Ni7Co (R-3m)

This crystal was derived from Fe7Co (R-3m) by replacing Fe by Ni.

Our DFT code relaxed the cell in PBEsol, with our DFT code's soft PAW datasets, plane waves to 420 eV, Gaussian smearing of 0.1 eV. A copy was also relaxed with the hybrid HSE06 (our DFT code), the machine-learned potential SevenNet-0 and r2SCAN (VASP).

Computing times, on virtual CPUs of a shared AMD EPYC server
Method | k-points | One run
PBEsol (our DFT code) | 11×11×11 | 1.9 min on 1 CPU
r2SCAN (VASP) | 11×11×11 | not given
HSE06 (our DFT code) | 9×9×9 | 1.9 min on 16 CPUs
SevenNet-0 | n/a | under 1 s on 1 CPU
PBEsol+DMFT (w2dynamics) | 10×10×10 | not given
One run is the wall time to compute the 8-atom cell from scratch, at fixed geometry with those k-points, plus any analysis of its bands, orbitals and charges, which differs between methods. DMFT's k-points and times are for primitive cells, which can have fewer atoms, and one run covers its bands and all the iterations of its loop.

A machine-learned potential finds that this structure, once disturbed, distorts and gains at least 53 meV per atom. HSE06 tends to make a metal's bands too wide and its moments too large, so a GGA is often nearer to measurement. The density of states is a broadened average over interpolated bands, and can be 20% or more from the value at the Fermi level itself. Bulk Ni7Co was computed with parallel spins. At its relaxed geometry under PBEsol, one antiparallel start ends within 15 meV per magnetic atom, so the true order is left open.

The crystal is trigonal (R-3m). Its primitive cell in fractional coordinates:
a, b, c = 3.901, 3.901, 6.757 Å; α, β, γ = 106.78°, 90°, 120°
Ni 0 0 0
Ni 0.8753 0.7505 0.6258
Ni 0.1247 0.2495 0.3742
Ni 0.7505 0.5009 0.2514
Ni 0.2495 0.4991 0.7486
Ni 0.6253 0.2506 0.8759
Ni 0.3747 0.7494 0.1241
Co 0.5 0 0.5

At 0 K, PBEsol finds no imaginary vibration at the zone centre, though SevenNet-0 finds it unstable against strain. In PBEsol it is unstable against its elements.

Formation energy (eV/atom): PBEsol gives 0.111, SevenNet-0 gives 0.095, r2SCAN gives 0.087
Spin moment per atom (μB): PBEsol gives 0.71, HSE06 gives 0.94, r2SCAN gives 0.79
Volume per atom (Å³): PBEsol gives 10.49, SevenNet-0 gives 10.94, r2SCAN gives 10.67
Density of states at E_F (states/eV per atom): PBEsol gives 1.51, HSE06 gives 0.49, r2SCAN gives 1.03
Highest phonon at Γ (cm⁻¹): PBEsol gives 272, SevenNet-0 gives 272

It has no band gap in PBEsol, and the states at the Fermi level are mainly Ni d. It has none in HSE06 either. Dynamical mean-field theory (PBEsol+DMFT in w2dynamics; U = 7.3 eV and J = 0.88 eV on Co d; U = 8.5 eV and J = 0.93 eV on Ni d) describes the paramagnet at 600 K. Such results depend on U and J. The paramagnet is a metal whose carriers scatter off the localised d electrons of Co, so no mass enhancement is given. It has unscreened d moments of up to 1.5 μB.